Relaxed structures: AgCrSSe

Hydrostatic pressure was applied to AgCrSSe. The atoms and the lattice relaxed at each pressure.

AgCrSSe (R3m), at 1.5 GPa, spin-polarized, relaxed in PBE (GPAW):
{"group": "R3m", "cell": {"a": 3.619, "c": 20.667}, "sites": [["Ag", "3a", 0, 0, 0.1552], ["Cr", "3a", 0, 0, 0.9957], ["S", "3a", 0, 0, 0.2719], ["Se", "3a", 0, 0, 0.733]]}

AgCrSSe (R3m), at 3 GPa, spin-polarized, relaxed in PBE (GPAW):
{"group": "R3m", "cell": {"a": 3.589, "c": 20.622}, "sites": [["Ag", "3a", 0, 0, 0.8447], ["Cr", "3a", 0, 0, 0.0044], ["S", "3a", 0, 0, 0.7284], ["Se", "3a", 0, 0, 0.2668]]}

AgCrSSe (R3m), at 6 GPa, spin-polarized, relaxed in PBE (GPAW):
{"group": "R3m", "cell": {"a": 3.534, "c": 20.555}, "sites": [["Ag", "3a", 0, 0, 0.8444], ["Cr", "3a", 0, 0, 0.0045], ["S", "3a", 0, 0, 0.7289], ["Se", "3a", 0, 0, 0.2664]]}
